Crystal record: Sr2TiNbO6 (C2/m)

The starting structure is a calculated one from the Alexandria database (agm003269841).

Method
PBEsol: plane-wave DFT (our DFT code), gave the structure
SevenNet-0: machine-learned potential, relaxed for itself

Computing times, on virtual CPUs of a shared AMD EPYC server
Method | k-points | One run
PBEsol (our DFT code) | 7×7×7 | 50 s on 1 CPU
r2SCAN (GPAW) | 7×7×7 | not given
HSE06 (our DFT code) | 7×7×7 | 93 s on 6 CPUs
SevenNet-0 | n/a | under 1 s on 1 CPU
PBEsol+DMFT (w2dynamics) | 8×8×8 | not given
One run is the wall time to compute the 10-atom cell from scratch, at fixed geometry with those k-points, plus any analysis of its bands, orbitals and charges, which differs between methods. DMFT's k-points and times are for primitive cells, which can have fewer atoms, and one run covers its bands and all the iterations of its loop.

The density of states is a broadened average over interpolated bands, and can be 20% or more from the value at the Fermi level itself.

Properties
Formation energy (eV/atom): PBEsol gives −3.118
Volume per atom (Å³): PBEsol gives 12.33, SevenNet-0 gives 12.91
Density of states at E_F (states/eV per atom): PBEsol gives 0.21
Highest phonon at Γ (cm⁻¹): PBEsol gives 782, SevenNet-0 gives 670

It has no band gap in PBEsol, and the states at the Fermi level are mainly Ti d and Nb d. It has none in HSE06 either. Dynamical mean-field theory (PBEsol+DMFT in w2dynamics; U = 3.1 eV and J = 0.48 eV on Nb d; U = 4.6 eV and J = 0.57 eV on Ti d; a static U of 8 eV on O p) describes the paramagnet at 600 K. Such results depend on U and J, and some true Mott insulators stay metals. The paramagnet is a Fermi liquid. It has a mass enhancement of 1.2 and no large unscreened d moment.

Stability
At 0 K, PBEsol finds it unstable against strain.

Structure
{"space_group": "C2/m (No. 12)", "abc_angstrom": [9.67, 5.583, 5.603], "angles": [90, 125.39, 90], "sites": [["O", "4i", 0.2483, 0, 0.2875], ["O", "8j", 0.4799, 0.2517, 0.2282], ["Ti", "2a", 0, 0, 0], ["Sr", "4i", 0.7498, 0, 0.2483], ["Nb", "2d", 0, 0.5, 0.5]]}